Relaxed structures from a DFT study of Ag on Y's site in Y2O3 (Ia-3)

They can include metastable forms and reference structures, such as a clean host or a free molecule. Learned potentials proposed many of the starting structures, and made any amorphous part.

A periodic cell (AgO48Y31, charge -2), relaxed in r2SCAN:
80
Lattice="0 0 -10.6087 0 10.6087 0 10.6087 0 0" pbc="T T T"
Ag 0.035 0.047 -10.562
Y 7.96 7.617 -10.6
Y 2.626 8.31 -10.593
O 3.808 1.383 -9.557
O 6.782 3.923 -9.577
O 1.488 6.652 -9.575
O 8.956 9.129 -9.416
O 1.051 3.809 -9.228
O 6.339 6.781 -9.228
O 4.31 9.123 -9.225
O 6.648 1.034 -9.122
O 9.404 1.658 -9.122
O 3.936 4.271 -9.106
O 9.219 6.297 -9.129
O 1.477 9.416 -8.969
Y 5.304 2.643 -8.312
Y 10.582 7.982 -8.319
Y 8.31 0.022 -7.985
Y 2.296 5.305 -7.968
Y 7.611 5.285 -7.971
Y 2.991 10.596 -7.966
Y 10.597 2.649 -7.616
Y 5.322 7.967 -7.615
O 1.383 1.051 -6.803
O 9.224 4.268 -6.783
O 3.93 6.347 -6.807
O 6.685 9.573 -6.79
O 4.269 1.505 -6.674
O 6.346 3.807 -6.68
O 1.032 6.786 -6.691
O 9.571 9.118 -6.655
O 6.801 6.676 -6.351
O 9.125 1.386 -6.297
O 1.505 3.938 -6.34
O 3.826 9.224 -6.345
Y 5.304 -0.001 -5.307
Y 2.641 2.298 -5.304
Y 7.966 2.995 -5.29
Y -0.001 5.304 -5.306
Y 5.303 5.304 -5.307
Y 2.638 7.611 -5.328
Y 7.964 8.309 -5.309
Y 10.608 10.607 -5.309
O 6.78 1.384 -4.27
O 3.805 3.931 -4.265
O 9.1 6.668 -4.277
O 1.482 9.222 -4.322
O 1.032 1.487 -3.96
O 9.571 3.82 -3.925
O 4.258 6.802 -3.935
O 6.336 9.101 -3.942
O 3.92 1.032 -3.827
O 6.675 4.259 -3.808
O 1.383 6.339 -3.832
O 9.223 9.556 -3.813
Y 5.282 2.638 -2.999
Y 0.011 7.96 -2.998
Y 7.616 0.011 -2.649
Y 2.995 5.32 -2.644
Y 8.309 5.304 -2.646
Y 2.292 10.581 -2.629
Y 0.023 2.625 -2.297
Y 5.304 7.965 -2.302
O 9.127 1.192 -1.647
O 1.385 4.312 -1.484
O 6.669 6.336 -1.51
O 1.205 8.945 -1.495
O 3.958 9.572 -1.493
O 6.294 1.485 -1.387
O 4.266 3.828 -1.386
O 9.555 6.8 -1.387
O 1.648 1.477 -1.196
O 6.798 9.225 -1.056
O 9.117 3.956 -1.039
O 3.822 6.684 -1.038
Y 7.98 2.297 -0.024
Y 2.646 2.991 -0.013
Y 5.304 5.305 -0.003
Y 10.606 5.304 -0.003
Y 5.302 10.607 -0.003

A periodic cell (AgO48Y31), relaxed in r2SCAN:
80
Lattice="0 0 -10.6087 0 10.6087 0 10.6087 0 0" pbc="T T T"
Ag 0.007 0.006 -10.607
Y 5.31 0.007 -10.602
Y 8.003 2.264 -10.592
Y 0.006 5.31 -10.603
Y 5.31 5.311 -10.603
Y 7.936 7.596 -10.595
O 3.839 1.395 -9.556
O 6.832 3.907 -9.573
O 1.477 6.74 -9.562
O 8.896 9.067 -9.362
O 9.69 1.34 -9.283
O 1.049 3.824 -9.228
O 6.326 6.783 -9.218
O 4.213 9.127 -9.228
O 1.257 9.678 -9.208
O 6.714 1.047 -9.109
O 3.952 4.29 -9.087
O 9.234 6.293 -9.114
Y 5.326 2.663 -8.303
Y 10.541 7.967 -8.316
Y 2.991 0.038 -7.963
Y 2.303 5.338 -7.96
Y 7.613 5.297 -7.951
Y 8.294 10.559 -7.935
Y 0.039 2.641 -7.618
Y 5.296 7.958 -7.608
O 1.396 1.045 -6.795
O 9.245 4.253 -6.799
O 3.921 6.362 -6.784
O 6.669 9.559 -6.77
O 4.266 1.49 -6.698
O 6.357 3.807 -6.671
O 1.032 6.811 -6.683
O 9.584 9.105 -6.627
O 9.14 1.392 -6.373
O 1.499 3.93 -6.36
O 3.792 9.252 -6.351
O 6.799 6.686 -6.341
Y 0.006 0.007 -5.296
Y 5.31 0.007 -5.297
Y 2.667 2.322 -5.309
Y 7.984 2.993 -5.299
Y 0.006 5.311 -5.3
Y 5.311 5.311 -5.298
Y 2.637 7.628 -5.297
Y 7.955 8.299 -5.289
O 3.822 3.936 -4.257
O 6.829 1.37 -4.246
O 9.122 6.69 -4.237
O 1.482 9.23 -4.225
O 1.041 1.518 -3.967
O 9.59 3.812 -3.915
O 4.263 6.815 -3.926
O 6.356 9.132 -3.898
O 3.95 1.064 -3.825
O 6.699 4.261 -3.814
O 1.375 6.368 -3.798
O 9.225 9.575 -3.801
Y 5.326 2.663 -2.99
Y 10.582 7.981 -2.978
Y 2.323 0.06 -2.66
Y 3.007 5.325 -2.646
Y 8.317 5.283 -2.638
Y 7.631 10.583 -2.632
Y 0.075 2.653 -2.28
Y 5.294 7.958 -2.294
O 1.386 4.325 -1.487
O 6.667 6.33 -1.511
O 3.909 9.576 -1.485
O 9.358 0.944 -1.391
O 6.407 1.496 -1.368
O 4.294 3.837 -1.381
O 9.571 6.798 -1.37
O 0.938 9.273 -1.315
O 1.719 1.549 -1.23
O 9.142 3.884 -1.034
O 3.788 6.714 -1.025
O 6.779 9.227 -1.04
Y 2.683 3.026 -0.005
Y 2.618 8.357 -0.005

A periodic cell (AgO48Y31, atomic moments summing to 1.8 μB), relaxed in r2SCAN:
80
Lattice="0 0 -10.6087 0 10.6087 0 10.6087 0 0" pbc="T T T"
Y 7.961 2.287 -10.605
Y 2.639 2.995 -10.588
Y 5.295 5.306 -10.608
Y 10.599 5.306 -10.608
O 3.816 1.387 -9.561
O 6.795 3.925 -9.567
O 1.484 6.692 -9.567
O 9.112 9.233 -9.574
O 9.566 1.489 -9.232
O 1.037 3.827 -9.223
O 6.341 6.807 -9.237
O 4.239 9.125 -9.229
O 6.681 1.043 -9.114
O 3.919 4.264 -9.11
O 9.219 6.362 -9.122
O 1.367 9.576 -9.12
Y 5.306 2.657 -8.3
Y 10.603 7.971 -8.322
Y 2.983 0.022 -7.959
Y 2.298 5.316 -7.953
Y 7.605 5.31 -7.961
Y 8.314 10.607 -7.969
Y 0.01 2.651 -7.616
Y 5.291 7.963 -7.615
O 1.375 1.048 -6.783
O 9.227 4.26 -6.804
O 3.916 6.355 -6.794
O 6.675 9.569 -6.805
O 4.252 1.5 -6.68
O 6.344 3.816 -6.682
O 1.032 6.805 -6.684
O 9.558 9.117 -6.69
O 9.114 1.382 -6.359
O 6.785 6.685 -6.353
O 1.488 3.93 -6.345
O 3.794 9.239 -6.35
Y 5.295 0.002 -5.304
Y 10.6 0.001 -5.304
Y 2.644 2.309 -5.291
Y 7.951 2.995 -5.307
Y 5.295 5.306 -5.304
Y 10.599 5.306 -5.303
Y 2.638 7.617 -5.301
Y 7.945 8.303 -5.316
O 6.795 1.373 -4.257
O 3.805 3.928 -4.255
O 9.101 6.682 -4.263
O 1.475 9.23 -4.247
O 1.03 1.495 -3.918
O 9.557 3.806 -3.923
O 4.245 6.797 -3.925
O 6.337 9.113 -3.928
O 3.914 1.043 -3.803
O 6.673 4.257 -3.813
O 1.362 6.352 -3.804
O 9.214 9.564 -3.825
Y 5.298 2.649 -2.992
Y 10.578 7.962 -2.992
Y 8.291 5.296 -2.654
Y 2.276 0.005 -2.639
Y 2.983 5.301 -2.647
Y 7.606 10.59 -2.648
Y 10.595 2.641 -2.285
Y 5.285 7.955 -2.307
O 9.222 1.037 -1.489
O 1.37 4.251 -1.484
O 6.67 6.348 -1.497
O 3.908 9.568 -1.494
O 6.351 1.487 -1.379
O 4.249 3.806 -1.37
O 9.553 6.785 -1.384
O 1.024 9.123 -1.376
O 1.478 1.379 -1.033
O 9.105 3.92 -1.041
O 3.794 6.686 -1.042
O 6.774 9.225 -1.046
Y 5.295 0.002 0
Ag 10.599 0.001 0
Y 7.951 7.617 -0.02
Y 2.629 8.325 -0.002

A periodic cell (AgO48Y31, charge +2), relaxed in r2SCAN:
80
Lattice="0 0 -10.6087 0 10.6087 0 10.6087 0 0" pbc="T T T"
Ag 0.003 0.011 -10.601
Y 5.31 0.006 -10.603
Y 7.956 2.294 -10.585
Y 0.006 5.31 -10.602
Y 5.311 5.311 -10.603
Y 2.669 3.007 -10.548
O 9.258 9.317 -9.702
O 3.844 1.394 -9.562
O 6.822 3.928 -9.559
O 1.502 6.727 -9.559
O 9.709 1.37 -9.303
O 1.046 3.845 -9.214
O 6.358 6.825 -9.241
O 4.197 9.128 -9.227
O 1.303 9.717 -9.245
O 6.726 1.05 -9.107
O 3.928 4.264 -9.109
O 9.239 6.424 -9.116
Y 5.333 2.671 -8.287
Y 0.025 7.957 -8.315
Y 3.005 0.061 -7.939
Y 2.322 5.333 -7.938
Y 7.624 5.33 -7.95
Y 8.326 10.596 -7.945
Y 0.06 2.671 -7.6
Y 5.292 7.961 -7.612
O 1.393 1.048 -6.764
O 9.254 4.262 -6.814
O 3.926 6.365 -6.782
O 6.692 9.572 -6.81
O 4.262 1.5 -6.681
O 6.364 3.827 -6.682
O 1.049 6.822 -6.68
O 9.57 9.12 -6.718
O 9.127 1.381 -6.411
O 6.794 6.694 -6.352
O 1.5 3.929 -6.345
O 3.794 9.255 -6.348
Y 0.006 0.006 -5.298
Y 5.311 0.006 -5.299
Y 2.67 2.322 -5.276
Y 7.961 2.997 -5.317
Y 0.005 5.31 -5.298
Y 5.31 5.311 -5.299
Y 2.659 7.624 -5.28
Y 7.95 8.3 -5.322
O 6.825 1.368 -4.25
O 9.121 6.695 -4.251
O 3.827 3.927 -4.245
O 1.492 9.239 -4.186
O 1.05 1.502 -3.882
O 9.571 3.799 -3.917
O 4.256 6.794 -3.914
O 6.358 9.122 -3.914
O 3.929 1.05 -3.786
O 6.694 4.257 -3.815
O 1.368 6.358 -3.784
O 9.226 9.574 -3.835
Y 5.33 2.66 -2.985
Y 10.56 7.951 -2.997
Y 2.295 0.026 -2.653
Y 8.3 5.287 -2.659
Y 7.613 10.561 -2.658
Y 2.997 5.291 -2.648
Y 10.596 2.663 -2.283
Y 5.287 7.95 -2.309
O 1.381 4.197 -1.481
O 6.695 6.358 -1.487
O 3.891 9.57 -1.489
O 9.318 0.906 -1.353
O 6.423 1.491 -1.37
O 4.261 3.795 -1.354
O 9.575 6.775 -1.383
O 0.91 9.254 -1.293
O 9.12 3.891 -1.038
O 3.799 6.692 -1.037
O 6.775 9.226 -1.034
O 1.366 1.303 -0.895
Y 7.951 7.613 -0.048
Y 2.665 8.326 -0.012

A periodic cell (AgO48Y31, charge -4), relaxed in r2SCAN:
80
Lattice="0 0 -10.6087 0 10.6087 0 10.6087 0 0" pbc="T T T"
Y 2.573 2.924 -10.552
Y 7.943 7.628 -10.594
Y 2.593 8.314 -10.554
Ag 0.625 0.607 -9.992
O 3.919 1.423 -9.612
O 6.732 3.929 -9.612
O 1.454 6.613 -9.637
O 8.941 9.122 -9.403
O 4.353 9.145 -9.26
O 6.617 0.982 -9.151
O 0.999 3.913 -9.195
O 6.325 6.774 -9.227
O 3.909 4.269 -9.095
O 9.175 6.275 -9.142
O 9.091 1.934 -8.969
O 1.678 9.049 -8.626
Y 5.315 2.629 -8.339
Y 10.533 7.941 -8.289
Y 8.31 0.047 -8.019
Y 2.926 0.062 -8.038
Y 7.605 5.245 -7.981
Y 2.269 5.317 -7.986
Y 0.059 2.571 -7.686
Y 5.307 7.993 -7.631
O 9.215 4.277 -6.759
O 3.925 6.347 -6.823
O 6.701 9.578 -6.808
O 1.418 1.003 -6.695
O 4.266 1.516 -6.7
O 6.346 3.79 -6.682
O 0.99 6.725 -6.683
O 9.544 9.085 -6.646
O 6.788 6.662 -6.358
O 9.137 1.352 -6.269
O 1.513 3.909 -6.345
O 3.859 9.215 -6.324
Y 5.304 0.001 -5.35
Y 2.624 7.61 -5.373
Y 2.626 2.271 -5.294
Y 7.988 2.979 -5.301
Y 5.283 5.288 -5.322
Y 10.607 5.258 -5.305
Y 7.954 8.29 -5.314
Y 10.599 10.576 -5.311
O 6.772 1.384 -4.284
O 3.784 3.929 -4.262
O 9.096 6.65 -4.282
O 1.465 9.178 -4.336
O 0.973 1.459 -3.999
O 4.248 6.795 -3.95
O 6.33 9.099 -3.959
O 3.926 0.997 -3.879
O 9.572 3.802 -3.911
O 6.658 4.252 -3.819
O 1.381 6.327 -3.84
O 9.213 9.517 -3.8
Y 5.24 2.631 -3.004
Y 0.017 7.944 -2.984
Y 7.627 0.019 -2.665
Y 8.287 5.297 -2.656
Y 2.318 10.531 -2.668
Y 2.978 5.315 -2.619
Y 0.048 2.598 -2.303
Y 5.293 7.957 -2.32
O 9.127 1.209 -1.67
O 1.951 1.664 -1.546
O 1.349 4.35 -1.474
O 6.647 6.33 -1.514
O 1.21 8.935 -1.486
O 3.966 9.55 -1.524
O 6.275 1.471 -1.435
O 4.279 3.857 -1.395
O 9.514 6.812 -1.397
O 9.083 3.966 -1.066
O 6.811 9.215 -1.095
O 3.801 6.706 -1.03
Y 7.941 2.319 -0.079
Y 5.257 5.307 -0.001
Y 10.574 5.302 -0.013
Y 5.304 10.602 -0.034

A periodic cell (AgO48Y31, charge -3, atomic moments summing to 0.6 μB), relaxed in r2SCAN:
80
Lattice="0 0 -10.6087 0 10.6087 0 10.6087 0 0" pbc="T T T"
Y 2.592 2.952 -10.558
Y 7.949 7.622 -10.599
Y 2.612 8.306 -10.588
Ag 0.555 0.554 -10.056
O 3.903 1.401 -9.607
O 6.765 3.92 -9.597
O 1.474 6.645 -9.598
O 8.929 9.116 -9.398
O 1.003 3.904 -9.21
O 6.323 6.773 -9.233
O 4.315 9.136 -9.24
O 6.644 1.012 -9.135
O 9.287 1.735 -9.095
O 3.919 4.267 -9.098
O 9.194 6.286 -9.141
O 1.513 9.289 -8.875
Y 5.315 2.635 -8.33
Y 10.543 7.961 -8.312
Y 8.305 0.022 -7.998
Y 2.95 0.053 -8.018
Y 2.28 5.316 -7.976
Y 7.606 5.267 -7.979
Y 0.052 2.592 -7.66
Y 5.306 7.978 -7.627
O 9.226 4.259 -6.791
O 3.926 6.349 -6.812
O 6.681 9.572 -6.798
O 1.401 1.005 -6.706
O 4.266 1.512 -6.691
O 6.349 3.797 -6.684
O 1.014 6.767 -6.691
O 9.558 9.1 -6.645
O 6.792 6.668 -6.358
O 3.819 9.228 -6.352
O 9.135 1.371 -6.296
O 1.511 3.92 -6.344
Y 2.634 2.283 -5.295
Y 7.978 2.984 -5.304
Y 5.292 5.293 -5.318
Y 10.603 5.28 -5.317
Y 2.63 7.608 -5.344
Y 7.954 8.298 -5.313
Y 5.293 10.604 -5.33
Y 10.594 10.592 -5.295
O 6.772 1.379 -4.287
O 3.797 3.928 -4.261
O 9.095 6.656 -4.287
O 1.469 9.196 -4.324
O 1.012 1.476 -3.966
O 6.324 9.095 -3.954
O 9.571 3.813 -3.928
O 4.252 6.793 -3.943
O 3.919 1.014 -3.844
O 6.667 4.253 -3.818
O 1.378 6.324 -3.839
O 9.211 9.528 -3.802
Y 5.266 2.631 -3.003
Y 0.012 7.95 -2.989
Y 7.621 0.013 -2.661
Y 8.297 5.297 -2.656
Y 2.983 5.308 -2.631
Y 2.299 10.544 -2.649
Y 0.022 2.613 -2.305
Y 5.296 7.954 -2.313
O 9.117 1.212 -1.679
O 1.37 4.315 -1.476
O 6.655 6.324 -1.516
O 1.212 8.932 -1.494
O 3.966 9.56 -1.511
O 6.286 1.471 -1.415
O 4.257 3.82 -1.383
O 9.527 6.809 -1.399
O 1.735 1.516 -1.323
O 9.1 3.966 -1.051
O 6.807 9.212 -1.083
O 3.812 6.683 -1.038
Y 7.96 2.299 -0.066
Y 5.278 5.293 -0.006
Y 10.592 5.316 -0.016
Y 5.316 10.596 -0.019

A periodic cell (AgO48Y31, charge -1, atomic moments summing to 0.9 μB), relaxed in r2SCAN:
80
Lattice="0 0 -10.6087 0 10.6087 0 10.6087 0 0" pbc="T T T"
Y 7.96 2.309 -10.587
Y 2.638 2.982 -10.6
O 3.807 1.384 -9.562
O 6.778 3.935 -9.564
O 1.49 6.681 -9.571
O 9.087 9.247 -9.55
O 1.048 3.822 -9.223
O 6.353 6.805 -9.239
O 4.265 9.128 -9.227
O 6.639 1.034 -9.11
O 9.38 1.697 -9.084
O 3.92 4.264 -9.117
O 9.227 6.356 -9.126
O 1.385 9.561 -9.14
Y 5.297 2.652 -8.302
Y 10.604 7.995 -8.338
Y 2.98 0.01 -7.975
Y 8.318 0.051 -7.975
Y 2.3 5.313 -7.961
Y 7.614 5.302 -7.964
Y 10.594 2.664 -7.601
Y 5.311 7.972 -7.621
O 1.377 1.05 -6.796
O 9.223 4.279 -6.779
O 3.932 6.351 -6.808
O 6.686 9.577 -6.8
O 4.254 1.498 -6.679
O 6.348 3.812 -6.68
O 1.033 6.808 -6.7
O 9.565 9.127 -6.697
O 6.796 6.684 -6.357
O 3.813 9.233 -6.359
O 9.121 1.383 -6.289
O 1.509 3.944 -6.333
Y -0.001 0 -5.307
Y 5.304 0 -5.307
Y 2.642 2.3 -5.293
Y 7.961 2.998 -5.291
Y -0.001 5.304 -5.306
Y 5.304 5.304 -5.307
Y 2.645 7.61 -5.324
Y 7.964 8.309 -5.32
O 6.794 1.375 -4.254
O 3.812 3.924 -4.258
O 9.098 6.665 -4.28
O 1.486 9.224 -4.324
O 1.04 1.481 -3.918
O 9.573 3.8 -3.914
O 4.258 6.796 -3.933
O 6.352 9.111 -3.934
O 3.92 1.031 -3.815
O 6.674 4.257 -3.806
O 1.384 6.331 -3.833
O 9.229 9.558 -3.818
Y 5.296 2.636 -2.992
Y 0.011 7.946 -3.012
Y 2.992 5.305 -2.65
Y 8.306 5.295 -2.653
Y 2.289 10.559 -2.639
Y 7.626 10.598 -2.638
Y 0.002 2.613 -2.275
Y 5.31 7.956 -2.312
O 9.221 1.045 -1.473
O 1.378 4.253 -1.487
O 6.686 6.344 -1.496
O 1.223 8.916 -1.526
O 3.966 9.573 -1.504
O 6.341 1.48 -1.387
O 4.254 3.803 -1.374
O 9.559 6.785 -1.39
O 1.52 1.363 -1.065
O 3.828 6.672 -1.051
O 6.798 9.223 -1.051
O 9.116 3.926 -1.043
Y 5.303 -0.001 -0.002
Y 5.303 5.304 -0.002
Y 10.607 5.303 -0.002
Y 7.969 7.626 -0.014
Y 2.646 8.299 -0.027
Ag -0.001 10.604 -0.006

A periodic cell (AgO48Y31, charge +1, atomic moments summing to 0.9 μB), relaxed in r2SCAN:
80
Lattice="0 0 -10.6087 0 10.6087 0 10.6087 0 0" pbc="T T T"
Ag 0.005 0.005 -10.603
Y 5.31 0.006 -10.603
Y 7.98 2.281 -10.585
Y 2.675 3.016 -10.582
Y 0.006 5.31 -10.603
Y 5.31 5.311 -10.603
O 3.844 1.396 -9.559
O 6.826 3.921 -9.564
O 1.491 6.731 -9.558
O 9.08 9.197 -9.537
O 9.693 1.36 -9.29
O 1.05 3.836 -9.222
O 6.345 6.809 -9.23
O 4.203 9.128 -9.228
O 1.284 9.688 -9.22
O 6.719 1.048 -9.109
O 3.941 4.274 -9.1
O 9.236 6.361 -9.112
Y 5.331 2.666 -8.293
Y 10.593 7.959 -8.315
Y 2.998 0.052 -7.951
Y 2.315 5.333 -7.947
Y 7.62 5.314 -7.949
Y 8.311 10.578 -7.941
Y 0.049 2.656 -7.611
Y 5.291 7.96 -7.609
O 1.394 1.048 -6.778
O 9.249 4.257 -6.807
O 3.924 6.364 -6.782
O 6.681 9.563 -6.794
O 4.263 1.496 -6.687
O 6.362 3.819 -6.676
O 1.044 6.815 -6.679
O 9.574 9.112 -6.674
O 9.134 1.385 -6.393
O 1.499 3.929 -6.353
O 3.794 9.253 -6.35
O 6.794 6.69 -6.348
Y 0.006 0.006 -5.298
Y 5.31 0.007 -5.299
Y 2.667 2.323 -5.29
Y 7.971 2.994 -5.311
Y 0.006 5.31 -5.299
Y 5.31 5.311 -5.299
Y 2.649 7.627 -5.287
Y 7.953 8.299 -5.307
O 6.827 1.368 -4.247
O 3.826 3.931 -4.249
O 9.121 6.692 -4.245
O 1.487 9.236 -4.203
O 1.047 1.51 -3.923
O 9.576 3.806 -3.918
O 4.258 6.803 -3.92
O 6.357 9.126 -3.91
O 3.94 1.058 -3.803
O 6.696 4.258 -3.815
O 1.371 6.365 -3.79
O 9.226 9.573 -3.819
Y 5.33 2.661 -2.988
Y 10.571 7.966 -2.986
Y 2.309 0.044 -2.656
Y 3 5.307 -2.648
Y 8.306 5.288 -2.65
Y 7.622 10.569 -2.646
Y 0.027 2.662 -2.282
Y 5.29 7.955 -2.303
O 1.384 4.26 -1.484
O 6.68 6.346 -1.497
O 3.901 9.573 -1.489
O 9.337 0.933 -1.377
O 6.418 1.492 -1.369
O 4.275 3.812 -1.367
O 9.57 6.785 -1.375
O 0.928 9.261 -1.307
O 1.539 1.424 -1.06
O 9.129 3.89 -1.039
O 3.794 6.699 -1.034
O 6.777 9.225 -1.039
Y 7.945 7.605 -0.015
Y 2.641 8.34 -0.012

A periodic cell (AgO48Y31, charge -2), relaxed in r2SCAN:
80
Lattice="0 0 -10.6087 0 10.6087 0 10.6087 0 0" pbc="T T T"
Y 5.289 5.317 -10.595
Y 7.941 7.609 -10.604
Y 2.656 8.319 -10.579
Y 0.014 10.604 -10.595
Y 5.284 10.586 -10.567
O 3.961 1.508 -9.772
O 6.793 3.921 -9.578
O 1.493 6.659 -9.577
O 9.079 9.228 -9.569
O 4.385 8.941 -9.356
O 9.562 1.497 -9.237
O 1.032 3.812 -9.235
O 6.373 6.768 -9.221
O 1.285 9.478 -9.207
O 6.705 1.031 -9.111
O 3.912 4.287 -9.115
O 9.234 6.336 -9.127
Y 5.271 2.613 -8.321
Y 0.003 7.963 -8.307
Y 8.305 0 -7.959
Y 2.295 5.306 -7.96
Y 7.6 5.304 -7.959
Ag 2.949 10.583 -7.94
Y 0.003 2.647 -7.612
Y 5.273 7.997 -7.596
O 9.235 4.273 -6.791
O 3.912 6.321 -6.803
O 6.706 9.577 -6.808
O 1.284 1.133 -6.712
O 6.375 3.843 -6.696
O 1.031 6.797 -6.682
O 9.564 9.113 -6.68
O 4.386 1.672 -6.56
O 9.078 1.38 -6.349
O 1.495 3.953 -6.343
O 6.793 6.689 -6.341
O 3.96 9.103 -6.145
Y 5.286 0.024 -5.352
Y 0.014 0.008 -5.322
Y 2.654 2.29 -5.341
Y 7.942 3.001 -5.315
Y 0 5.305 -5.307
Y 5.289 5.293 -5.323
Y 2.662 7.612 -5.305
Y 7.942 8.314 -5.306
O 3.801 3.929 -4.255
O 9.103 6.682 -4.263
O 1.479 9.226 -4.264
O 6.809 1.394 -4.244
O 1.031 1.485 -3.9
O 9.556 3.814 -3.926
O 4.263 6.775 -3.917
O 6.357 9.12 -3.924
O 3.917 1.043 -3.798
O 6.674 4.264 -3.813
O 1.361 6.345 -3.8
O 9.223 9.562 -3.809
Y 5.292 2.641 -2.997
Y 10.603 7.967 -3.003
Y 2.298 0.001 -2.655
Y 7.601 0 -2.655
Y 2.996 5.304 -2.656
Y 8.292 5.305 -2.655
Y 10.603 2.644 -2.306
Y 5.294 7.968 -2.312
O 9.222 1.049 -1.501
O 1.362 4.266 -1.51
O 6.673 6.343 -1.496
O 3.916 9.565 -1.513
O 6.358 1.489 -1.387
O 4.264 3.835 -1.392
O 9.556 6.796 -1.383
O 1.031 9.125 -1.409
O 3.8 6.679 -1.055
O 6.811 9.215 -1.067
O 1.478 1.384 -1.046
O 9.102 3.928 -1.047
Y 7.941 2.296 -0.003
Y 2.661 2.997 -0.005
Y 0 5.302 -0.002

A periodic cell (AgO48Y31), relaxed in r2SCAN:
80
Lattice="0 0 -10.6087 0 10.6087 0 10.6087 0 0" pbc="T T T"
Y 5.313 0.048 -10.596
Y 7.951 7.629 -10.602
Y 2.657 8.34 -10.582
O 3.992 1.569 -9.858
O 6.782 3.939 -9.577
O 1.479 6.722 -9.559
O 9.169 9.238 -9.567
O 9.569 1.51 -9.244
O 1.023 3.836 -9.242
O 6.305 6.851 -9.232
O 6.722 1.045 -9.115
O 3.907 4.302 -9.126
O 9.209 6.352 -9.1
O 4.125 9.304 -9.069
O 1.4 9.629 -9.04
Y 5.269 2.623 -8.377
Y 10.601 7.937 -8.272
Y 8.326 0 -7.958
Y 2.294 5.304 -7.959
Y 7.579 5.304 -7.959
Ag 2.816 10.603 -7.954
Y 10.603 2.671 -7.646
Y 5.269 7.986 -7.54
O 1.404 0.976 -6.876
O 4.131 1.31 -6.844
O 9.211 4.255 -6.818
O 3.907 6.308 -6.791
O 6.722 9.564 -6.801
O 6.308 3.761 -6.686
O 1.023 6.773 -6.675
O 9.569 9.098 -6.673
O 9.171 1.37 -6.35
O 1.48 3.885 -6.359
O 6.782 6.672 -6.342
O 3.982 9.05 -6.072
Y 2.66 2.268 -5.336
Y 7.951 2.98 -5.316
Y 5.29 5.281 -5.31
Y 10.602 5.289 -5.299
Y 2.659 7.577 -5.276
Y 7.959 8.285 -5.299
Y 0.008 10.557 -5.296
Y 5.312 10.562 -5.322
O 6.811 1.376 -4.266
O 3.798 3.892 -4.293
O 9.119 6.674 -4.254
O 1.489 9.215 -4.225
O 1.055 1.487 -3.974
O 9.55 3.803 -3.939
O 4.27 6.748 -3.894
O 6.378 9.111 -3.915
O 3.935 1.046 -3.843
O 6.682 4.251 -3.82
O 1.356 6.327 -3.793
O 9.247 9.559 -3.813
Y 5.309 2.648 -2.999
Y 0.004 7.946 -2.977
Y 2.33 0.001 -2.654
Y 7.62 0 -2.655
Y 3.002 5.304 -2.655
Y 8.287 5.304 -2.654
Y 0.004 2.663 -2.332
Y 5.309 7.961 -2.309
O 9.248 1.049 -1.495
O 1.355 4.283 -1.518
O 6.681 6.358 -1.489
O 3.934 9.563 -1.463
O 6.38 1.498 -1.395
O 4.271 3.863 -1.417
O 9.55 6.806 -1.37
O 1.055 9.121 -1.335
O 1.488 1.394 -1.083
O 9.119 3.933 -1.055
O 3.796 6.718 -1.018
O 6.812 9.233 -1.045
Y 0.008 0.051 -0.011
Y 7.958 2.323 -0.009
Y 2.659 3.034 -0.035
Y 5.288 5.328 0.001
Y 10.601 5.319 -0.009

A periodic cell (AgO48Y31, atomic moments summing to 1.8 μB), relaxed in r2SCAN:
80
Lattice="0 0 -10.6087 0 10.6087 0 10.6087 0 0" pbc="T T T"
Y 0.021 0.028 -10.598
Y 5.304 0.012 -10.601
Y 7.955 7.622 -10.604
Y 2.649 8.323 -10.597
O 3.822 1.411 -9.636
O 6.79 3.932 -9.571
O 1.49 6.692 -9.565
O 9.141 9.239 -9.567
O 9.562 1.502 -9.234
O 1.031 3.826 -9.237
O 6.331 6.816 -9.228
O 4.278 9.126 -9.216
O 6.691 1.046 -9.121
O 3.917 4.266 -9.123
O 9.224 6.357 -9.11
O 1.404 9.576 -9.11
Y 5.293 2.642 -8.328
Y 0.014 7.963 -8.291
Ag 3.017 0.002 -7.961
Y 8.308 0 -7.959
Y 2.303 5.304 -7.959
Y 7.605 5.305 -7.959
Y 0.014 2.646 -7.627
Y 5.293 7.968 -7.589
O 1.403 1.034 -6.808
O 9.223 4.251 -6.807
O 3.917 6.343 -6.795
O 6.691 9.563 -6.797
O 4.277 1.481 -6.703
O 6.331 3.793 -6.689
O 1.031 6.783 -6.681
O 9.563 9.107 -6.683
O 9.141 1.37 -6.35
O 1.489 3.917 -6.352
O 6.79 6.677 -6.347
O 3.823 9.197 -6.282
Y 2.648 2.287 -5.321
Y 7.955 2.986 -5.314
Y 5.295 5.296 -5.308
Y 10.599 5.294 -5.306
Y 2.632 7.598 -5.301
Y 7.958 8.296 -5.304
Y 0.021 10.581 -5.32
Y 5.303 10.596 -5.317
O 6.796 1.375 -4.266
O 3.805 3.917 -4.27
O 9.112 6.678 -4.259
O 1.488 9.218 -4.242
O 1.042 1.488 -3.945
O 9.553 3.807 -3.934
O 4.254 6.792 -3.925
O 6.348 9.114 -3.928
O 3.926 1.042 -3.824
O 6.678 4.256 -3.817
O 1.365 6.34 -3.808
O 9.234 9.564 -3.817
Y 5.3 2.65 -3.001
Y 10.603 7.955 -2.988
Y 2.31 0 -2.655
Y 7.614 0.001 -2.655
Y 2.994 5.304 -2.655
Y 8.291 5.305 -2.654
Y 10.603 2.654 -2.321
Y 5.3 7.959 -2.308
O 9.234 1.046 -1.492
O 1.365 4.27 -1.501
O 6.678 6.353 -1.491
O 3.926 9.568 -1.485
O 6.348 1.496 -1.381
O 4.254 3.818 -1.383
O 9.553 6.803 -1.375
O 1.042 9.121 -1.364
O 1.488 1.391 -1.067
O 9.112 3.93 -1.05
O 3.804 6.692 -1.04
O 6.797 9.235 -1.044
Y 7.958 2.312 -0.005
Y 2.632 3.011 -0.009
Y 5.295 5.313 -0.001
Y 10.599 5.316 -0.003
